Crystal record: MnFe3Co2Ni2 (C222)

MnFe3Co2Ni2 was modelled from Mn2CoNi (I-4m2) by replacing 75% of the Mn by Fe in an ordered pattern.

Method
The geometry is from PBEsol (our DFT code, 420 eV cutoff) under symmetry constraints. Single-point runs followed with TASK (VASP). Values from the machine-learned potential PET-OMat-S and r2SCAN (our DFT code) follow a separate relaxation.

Computing times, on virtual CPUs of a shared AMD EPYC server
Method | k-points | One run
PBEsol (our DFT code) | 10×10×8 | 4.1 min on 1 CPU
TASK (VASP) | 10×10×8 | not given
r2SCAN (our DFT code) | 10×10×8 | 1.8 min on 2 CPUs
PET-OMat-S | n/a | under 1 s on 1 CPU
PBEsol+DMFT (w2dynamics) | 10×10×8 | not given
One run is the wall time to compute the 8-atom cell from scratch, at fixed geometry with those k-points, plus any analysis of its bands, orbitals and charges, which differs between methods. DMFT's k-points and times are for primitive cells, which can have fewer atoms, and one run covers its bands and all the iterations of its loop.

The formation energy's elemental references include antiferromagnetic fcc Mn. TASK is a meta-GGA for band gaps, whose exchange depends strongly on the kinetic energy density, with LDA correlation. The density of states is a broadened average over interpolated bands, and can be 20% or more from the value at the Fermi level itself. The spins were started parallel, and another order may lie lower.

Structure
The crystal is orthorhombic (C222). Its primitive cell in POSCAR format:
MnFe3Co2Ni2
1.0
-1.7333 -1.7333 -3.5153
-1.7333 -1.7333 3.5153
-3.484 3.484 0
Fe Mn Co Ni
3 1 2 2
Direct
0 0 0.0032
0.5 0.5 0.4968
0.5 0 0.75
0 0.5 0.25
0.5 0.5 0.9919
0 0 0.5081
0.5 0 0.25
0 0.5 0.75

Properties
Property | Method and value
Formation energy (eV/atom) | PET-OMat-S gives 0.025
Spin moment per atom (μB) | TASK gives 2.12, r2SCAN gives 2.17
Volume per atom (Å³) | PET-OMat-S gives 11.24
Bulk modulus (GPa) | PET-OMat-S gives 114
Density of states within 0.4 eV of E_F (states/eV per atom) | TASK gives 0.68, r2SCAN gives 0.64

The force field MEAM disagrees on the bulk modulus, giving 188 GPa. Dynamical mean-field theory (PBEsol+DMFT in w2dynamics; U = 7.3 eV and J = 0.88 eV on Co d; U = 6.6 eV and J = 0.82 eV on Fe d; U = 6 eV and J = 0.76 eV on Mn d; U = 8.5 eV and J = 0.93 eV on Ni d) describes the paramagnet at 600 K. Such results depend on U and J. The paramagnet is a metal whose quasiparticles are damped, so its mass enhancement is rough. It has a mass enhancement of 3.0 and unscreened d moments of up to 2.0 μB.

Stability
At 0 K, PBEsol finds no imaginary vibration at the zone centre, though r2SCAN finds it unstable against strain. In PBEsol it is unstable against its elements.